Sc3RhNi2SiGe2 (Amm2)

This crystal was derived from Sc3RhCo2Ge3 (Amm2) by replacing Co by Ni, then replacing 33.3% of the Ge by Si in an ordered pattern.

Method
VASP relaxed the cell in r2SCAN, with PBE PAW potentials (Si, Sc_sv, Ni, Ge_d, Rh_pv), a 500 eV cutoff, Gaussian smearing of 0.1 eV. A copy was also relaxed with PBEsol (VASP) and the machine-learned potential PET-OMat-S.

Computing times, on virtual CPUs of a shared Intel Xeon server
Method | k-points | One run
r2SCAN (VASP) | 9×6×6 | 2.9 min on 12 CPUs
PBEsol (VASP) | 9×6×6 | 2.2 min on 4 CPUs
MS0 (VASP) | 9×6×6 | 4.9 min on 6 CPUs
LAK (VASP) | 9×6×6 | 5 min on 6 CPUs
PET-OMat-S | n/a | under 1 s on 1 CPU
One run is the wall time to compute the 9-atom cell from scratch, at fixed geometry with those k-points, plus any analysis of its bands, orbitals and charges, which differs between methods.

The properties listed below are for a state with no moment on Ni. Optical values are for the mean permittivity over polarisations, from direct transitions, broadened by 0.1 eV or more, and lack excitons, local fields and phonons. They have a k-mesh of their own (12×8×8), which can leave them a few per cent off. Free electrons have Gaussian fillings of 0.2 eV here, and an assumed damping of 0.1 eV. In tests on known metals, the reflectance of orange or red light was typically 5 points off, but up to 30 in coloured ones such as copper and gold. In tests on known crystals, the index and extinction at 193 nm were typically 0.1 off, and at times 0.6.

Properties
Formation energy (eV/atom): r2SCAN gives −0.933, PBEsol gives −0.941, PET-OMat-S gives −0.877
Volume per atom (Å³): r2SCAN gives 15.47, PBEsol gives 15.13, PET-OMat-S gives 15.67
Reflectance at 589 nm (%): r2SCAN gives 45.6, PBEsol gives 46.3
Refractive index at 589 nm: r2SCAN gives 3.30, PBEsol gives 3.35
Extinction coefficient at 193 nm: r2SCAN gives 2.05, PBEsol gives 2.04

It has no band gap in r2SCAN, and the states at the Fermi level are mainly Ni d and Sc d.

Stability
At 0 K, PET-OMat-S finds no imaginary vibration in a supercell of 72 atoms. Its r2SCAN energy of mixing from Sc3RhNi2Ge3 and Sc3RhNi2Si3 in the Amm2 structure is −23 meV/atom.

Structure
The crystal is orthorhombic (Amm2). Its primitive cell in extended XYZ format, in Å:
9
Lattice="0 0 -3.8311 3.2689 5.5593 0 3.2689 -5.5593 0" pbc="T T T"
Sc 6.536 0 0
Sc 2.361 2.32 0
Sc 2.361 -2.32 0
Ni 4.558 1.293 -1.916
Ni 4.558 -1.293 -1.916
Si 3.835 0 0
Ge 3.729 -3.67 -1.916
Ge 3.729 3.67 -1.916
Rh 2.251 0 -1.916